Crystal record: Na3InCo2O6 (C2/m)

This crystal was modelled from NaCoO2 (R-3m) by replacing 33.3% of the Co by In in an ordered pattern.

Structure relaxed by PBEsol in the program VASP. Also run on that structure: the hybrid HSE03 (VASP) and r2SCAN (VASP). Relaxed separately: the machine-learned potential PET-OMat-S.

Computing times, on virtual CPUs of a shared Intel Xeon server
Method | k-points | One run
PBEsol (VASP) | 6×6×5 | 2.7 min on 1 CPU
r2SCAN (VASP) | 6×6×5 | 4.1 min on 6 CPUs
HSE03 (VASP) | 4×4×3 | 7.9 min on 16 CPUs
PET-OMat-S | n/a | under 1 s on 1 CPU
One run is the wall time to compute the 12-atom cell from scratch, at fixed geometry with those k-points, plus any analysis of its bands, orbitals and charges, which differs between methods.

The properties listed below are for a state with no moment on Co.

{"space_group": "C2/m (No. 12)", "abc_angstrom": [5.207, 9.027, 5.569], "angles": [90, 108.27, 90], "sites": [["O", "8j", 0.2536, 0.3188, 0.3047], ["O", "4i", 0.2962, 0, 0.3027], ["Na", "4g", 0, 0.1674, 0], ["Na", "2b", 0, 0.5, 0], ["In", "2c", 0, 0, 0.5], ["Co", "4h", 0, 0.3332, 0.5]]}

Na has 6 O at 2.26 to 2.43 Å; In has 6 O at 2.15 to 2.16 Å; Co has 6 O at 1.96 to 1.97 Å.

Band gap (eV): PBEsol gives 0.87, HSE03 gives 3.73, r2SCAN gives 1.78
Formation energy (eV/atom): PBEsol gives −1.440
Volume per atom (Å³): PBEsol gives 10.36, PET-OMat-S gives 10.76
Bulk modulus (GPa): PBEsol gives 128, PET-OMat-S gives 106
Harmonic-mean electron mass (m_e): PBEsol gives 1.974
Shear modulus (GPa): PBEsol gives 71, PET-OMat-S gives 66

In PBEsol the gap is indirect; the valence edge is mainly Co d; the conduction edge is mainly Co d.

At 0 K, PBEsol finds no imaginary vibration at the zone centre. Its PBEsol energy of mixing from NaCoO2 and NaInO2 in the R-3m structure is +69 meV/atom.